Relaxed structures: TiPtS2Se2

In TiPtS2Se2 at 6 GPa, every Pt atom was replaced by Zr, Sn, Hf or W. Each began in the structure of TiPtS2Se2, and the atoms and the lattice relaxed at 6 GPa within its symmetry.

TiPtS2Se2 (P-3m1), at 6 GPa, relaxed in r2SCAN+D3(BJ)+SOC (our DFT code):
{"group": "P-3m1", "cell": {"a": 3.491, "c": 10.298}, "sites": [["Pt", "1b", 0, 0, 0.5], ["S", "2d", "1/3", "2/3", 0.6197], ["Se", "2d", "1/3", "2/3", 0.1466], ["Ti", "1a", 0, 0, 0]]}

TiPtS2Se2 (P-3m1), at 6 GPa, relaxed in rev-vdW-DF2 (CP2K):
{"group": "P-3m1", "cell": {"a": 3.506, "c": 10.289}, "sites": [["Pt", "1b", 0, 0, 0.5], ["S", "2d", "1/3", "2/3", 0.6217], ["Se", "2d", "1/3", "2/3", 0.1488], ["Ti", "1a", 0, 0, 0]]}

TiZrS2Se2 (P-3m1), at 6 GPa, relaxed in r2SCAN+D3(BJ) (our DFT code):
{"group": "P-3m1", "cell": {"a": 3.516, "c": 11.129}, "sites": [["S", "2d", "1/3", "2/3", 0.6341], ["Se", "2d", "1/3", "2/3", 0.1346], ["Ti", "1a", 0, 0, 0], ["Zr", "1b", 0, 0, 0.5]]}

TiZrS2Se2 (P-3m1), at 6 GPa, relaxed in rVV10 (our DFT code):
{"group": "P-3m1", "cell": {"a": 3.547, "c": 11.221}, "sites": [["S", "2d", "1/3", "2/3", 0.6348], ["Se", "2d", "1/3", "2/3", 0.1361], ["Ti", "1a", 0, 0, 0], ["Zr", "1b", 0, 0, 0.5]]}

TiZrS2Se2 (P-3m1), at 6 GPa, relaxed in r2SCAN+D3(BJ)+SOC (our DFT code):
{"group": "P-3m1", "cell": {"a": 3.517, "c": 11.126}, "sites": [["S", "2d", "1/3", "2/3", 0.6341], ["Se", "2d", "1/3", "2/3", 0.1345], ["Ti", "1a", 0, 0, 0], ["Zr", "1b", 0, 0, 0.5]]}

TiZrS2Se2 (P-3m1), at 6 GPa, relaxed in HSE06+D3(BJ) (our DFT code):
{"group": "P-3m1", "cell": {"a": 3.458, "c": 10.921}, "sites": [["S", "2d", "1/3", "2/3", 0.6376], ["Se", "2d", "1/3", "2/3", 0.1376], ["Ti", "1a", 0, 0, 0], ["Zr", "1b", 0, 0, 0.5]]}

TiSnS2Se2 (P-3m1), at 6 GPa, relaxed in r2SCAN+D3(BJ) (our DFT code):
{"group": "P-3m1", "cell": {"a": 3.529, "c": 11.108}, "sites": [["S", "2d", "1/3", "2/3", 0.6336], ["Se", "2d", "1/3", "2/3", 0.1345], ["Sn", "1b", 0, 0, 0.5], ["Ti", "1a", 0, 0, 0]]}

TiSnS2Se2 (P-3m1), at 6 GPa, relaxed in rVV10 (our DFT code):
{"group": "P-3m1", "cell": {"a": 3.587, "c": 11.105}, "sites": [["S", "2d", "1/3", "2/3", 0.6364], ["Se", "2d", "1/3", "2/3", 0.1362], ["Sn", "1b", 0, 0, 0.5], ["Ti", "1a", 0, 0, 0]]}

TiSnS2Se2 (P-3m1), at 6 GPa, relaxed in r2SCAN+D3(BJ)+SOC (our DFT code):
{"group": "P-3m1", "cell": {"a": 3.53, "c": 11.102}, "sites": [["S", "2d", "1/3", "2/3", 0.6336], ["Se", "2d", "1/3", "2/3", 0.1345], ["Sn", "1b", 0, 0, 0.5], ["Ti", "1a", 0, 0, 0]]}

TiSnS2Se2 (P-3m1), at 6 GPa, relaxed in HSE06+D3(BJ) (our DFT code):
{"group": "P-3m1", "cell": {"a": 3.484, "c": 10.889}, "sites": [["S", "2d", "1/3", "2/3", 0.636], ["Se", "2d", "1/3", "2/3", 0.1372], ["Sn", "1b", 0, 0, 0.5], ["Ti", "1a", 0, 0, 0]]}

TiHfS2Se2 (P-3m1), at 6 GPa, relaxed in r2SCAN+D3(BJ) (our DFT code):
{"group": "P-3m1", "cell": {"a": 3.498, "c": 11.165}, "sites": [["Hf", "1b", 0, 0, 0.5], ["S", "2d", "1/3", "2/3", 0.632], ["Se", "2d", "1/3", "2/3", 0.1349], ["Ti", "1a", 0, 0, 0]]}

TiHfS2Se2 (P-3m1), at 6 GPa, relaxed in rVV10 (our DFT code):
{"group": "P-3m1", "cell": {"a": 3.532, "c": 11.249}, "sites": [["Hf", "1b", 0, 0, 0.5], ["S", "2d", "1/3", "2/3", 0.6329], ["Se", "2d", "1/3", "2/3", 0.1364], ["Ti", "1a", 0, 0, 0]]}

TiHfS2Se2 (P-3m1), at 6 GPa, relaxed in r2SCAN+D3(BJ)+SOC (our DFT code):
{"group": "P-3m1", "cell": {"a": 3.498, "c": 11.164}, "sites": [["Hf", "1b", 0, 0, 0.5], ["S", "2d", "1/3", "2/3", 0.6319], ["Se", "2d", "1/3", "2/3", 0.1349], ["Ti", "1a", 0, 0, 0]]}

TiHfS2Se2 (P-3m1), at 6 GPa, relaxed in HSE06+D3(BJ) (our DFT code):
{"group": "P-3m1", "cell": {"a": 3.448, "c": 10.962}, "sites": [["Hf", "1b", 0, 0, 0.5], ["S", "2d", "1/3", "2/3", 0.636], ["Se", "2d", "1/3", "2/3", 0.1375], ["Ti", "1a", 0, 0, 0]]}

TiWS2Se2 (P-3m1), at 6 GPa, relaxed in r2SCAN+D3(BJ) (our DFT code):
{"group": "P-3m1", "cell": {"a": 3.303, "c": 11.256}, "sites": [["S", "2d", "1/3", "2/3", 0.6313], ["Se", "2d", "1/3", "2/3", 0.1415], ["Ti", "1a", 0, 0, 0], ["W", "1b", 0, 0, 0.5]]}

TiWS2Se2 (P-3m1), at 6 GPa, relaxed in rVV10 (our DFT code):
{"group": "P-3m1", "cell": {"a": 3.343, "c": 11.409}, "sites": [["S", "2d", "1/3", "2/3", 0.6319], ["Se", "2d", "1/3", "2/3", 0.1422], ["Ti", "1a", 0, 0, 0], ["W", "1b", 0, 0, 0.5]]}

TiWS2Se2 (P-3m1), at 6 GPa, relaxed in r2SCAN+D3(BJ)+SOC (our DFT code):
{"group": "P-3m1", "cell": {"a": 3.303, "c": 11.264}, "sites": [["S", "2d", "1/3", "2/3", 0.6312], ["Se", "2d", "1/3", "2/3", 0.1415], ["Ti", "1a", 0, 0, 0], ["W", "1b", 0, 0, 0.5]]}

TiWS2Se2 (P-3m1), at 6 GPa, relaxed in HSE06+D3(BJ) (our DFT code):
{"group": "P-3m1", "cell": {"a": 3.239, "c": 10.978}, "sites": [["S", "2d", "1/3", "2/3", 0.6361], ["Se", "2d", "1/3", "2/3", 0.1453], ["Ti", "1a", 0, 0, 0], ["W", "1b", 0, 0, 0.5]]}

TiWS2Se2 (P-3m1), at 6 GPa, relaxed in rev-vdW-DF2 (CP2K):
{"group": "P-3m1", "cell": {"a": 3.303, "c": 11.306}, "sites": [["S", "2d", "1/3", "2/3", 0.6321], ["Se", "2d", "1/3", "2/3", 0.1433], ["Ti", "1a", 0, 0, 0], ["W", "1b", 0, 0, 0.5]]}
